Relaxed structures: Pb3Sn3SSe5

In Pb3Sn3SSe5, every Sn atom was replaced by Mg or Cd. Each began in the structure of Pb3Sn3SSe5, and the atoms and the lattice relaxed within its symmetry.

Pb3Sn3SSe5 (P3m1), relaxed in PBEsol (VASP):
{"group": "P3m1", "cell": {"a": 4.232, "c": 20.781}, "sites": [["Pb", "1b", "1/3", "2/3", 0.5069], ["Pb", "1b", "1/3", "2/3", 0.9958], ["Pb", "1c", "2/3", "1/3", 0.1691], ["S", "1a", 0, 0, 0.5879], ["Se", "1a", 0, 0, 0.0827], ["Se", "1b", "1/3", "2/3", 0.2567], ["Se", "1b", "1/3", "2/3", 0.7449], ["Se", "1c", "2/3", "1/3", 0.4201], ["Se", "1c", "2/3", "1/3", 0.9087], ["Sn", "1a", 0, 0, 0.3379], ["Sn", "1a", 0, 0, 0.8269], ["Sn", "1c", "2/3", "1/3", 0.6625]]}

Pb3Mg3SSe5 (P3m1), relaxed in PBEsol (VASP):
{"group": "P3m1", "cell": {"a": 4.042, "c": 20.213}, "sites": [["Mg", "1a", 0, 0, 0.3418], ["Mg", "1a", 0, 0, 0.8183], ["Mg", "1c", "2/3", "1/3", 0.6667], ["Pb", "1b", "1/3", "2/3", 0.511], ["Pb", "1b", "1/3", "2/3", 0.9867], ["Pb", "1c", "2/3", "1/3", 0.1732], ["S", "1a", 0, 0, 0.6013], ["Se", "1a", 0, 0, 0.0806], ["Se", "1b", "1/3", "2/3", 0.27], ["Se", "1b", "1/3", "2/3", 0.7434], ["Se", "1c", "2/3", "1/3", 0.4155], ["Se", "1c", "2/3", "1/3", 0.8915]]}

Pb3Mg3SSe5 (P3m1), relaxed in r2SCAN (VASP):
{"group": "P3m1", "cell": {"a": 4.065, "c": 20.445}, "sites": [["Mg", "1a", 0, 0, 0.3418], ["Mg", "1a", 0, 0, 0.8178], ["Mg", "1c", "2/3", "1/3", 0.6671], ["Pb", "1b", "1/3", "2/3", 0.5108], ["Pb", "1b", "1/3", "2/3", 0.9862], ["Pb", "1c", "2/3", "1/3", 0.1733], ["S", "1a", 0, 0, 0.6019], ["Se", "1a", 0, 0, 0.0806], ["Se", "1b", "1/3", "2/3", 0.2706], ["Se", "1b", "1/3", "2/3", 0.7436], ["Se", "1c", "2/3", "1/3", 0.4154], ["Se", "1c", "2/3", "1/3", 0.8908]]}

Pb3Cd3SSe5 (P3m1), relaxed in HSE06 (VASP):
{"group": "P3m1", "cell": {"a": 4.163, "c": 20.416}, "sites": [["Cd", "1a", 0, 0, 0.3405], ["Cd", "1a", 0, 0, 0.8213], ["Cd", "1c", "2/3", "1/3", 0.6655], ["Pb", "1b", "1/3", "2/3", 0.5097], ["Pb", "1b", "1/3", "2/3", 0.9895], ["Pb", "1c", "2/3", "1/3", 0.1719], ["S", "1a", 0, 0, 0.5957], ["Se", "1a", 0, 0, 0.0813], ["Se", "1b", "1/3", "2/3", 0.2651], ["Se", "1b", "1/3", "2/3", 0.7441], ["Se", "1c", "2/3", "1/3", 0.4173], ["Se", "1c", "2/3", "1/3", 0.8979]]}

Pb3Cd3SSe5 (P3m1), relaxed in PBEsol (VASP):
{"group": "P3m1", "cell": {"a": 4.125, "c": 20.168}, "sites": [["Cd", "1a", 0, 0, 0.341], ["Cd", "1a", 0, 0, 0.8211], ["Cd", "1c", "2/3", "1/3", 0.6654], ["Pb", "1b", "1/3", "2/3", 0.5103], ["Pb", "1b", "1/3", "2/3", 0.9892], ["Pb", "1c", "2/3", "1/3", 0.1722], ["S", "1a", 0, 0, 0.5959], ["Se", "1a", 0, 0, 0.0812], ["Se", "1b", "1/3", "2/3", 0.2657], ["Se", "1b", "1/3", "2/3", 0.7437], ["Se", "1c", "2/3", "1/3", 0.417], ["Se", "1c", "2/3", "1/3", 0.8972]]}

Pb3Cd3SSe5 (P3m1), relaxed in r2SCAN (VASP):
{"group": "P3m1", "cell": {"a": 4.164, "c": 20.458}, "sites": [["Cd", "1a", 0, 0, 0.3407], ["Cd", "1a", 0, 0, 0.8211], ["Cd", "1c", "2/3", "1/3", 0.6656], ["Pb", "1b", "1/3", "2/3", 0.5098], ["Pb", "1b", "1/3", "2/3", 0.9893], ["Pb", "1c", "2/3", "1/3", 0.172], ["S", "1a", 0, 0, 0.5959], ["Se", "1a", 0, 0, 0.0813], ["Se", "1b", "1/3", "2/3", 0.2654], ["Se", "1b", "1/3", "2/3", 0.7439], ["Se", "1c", "2/3", "1/3", 0.4172], ["Se", "1c", "2/3", "1/3", 0.8976]]}
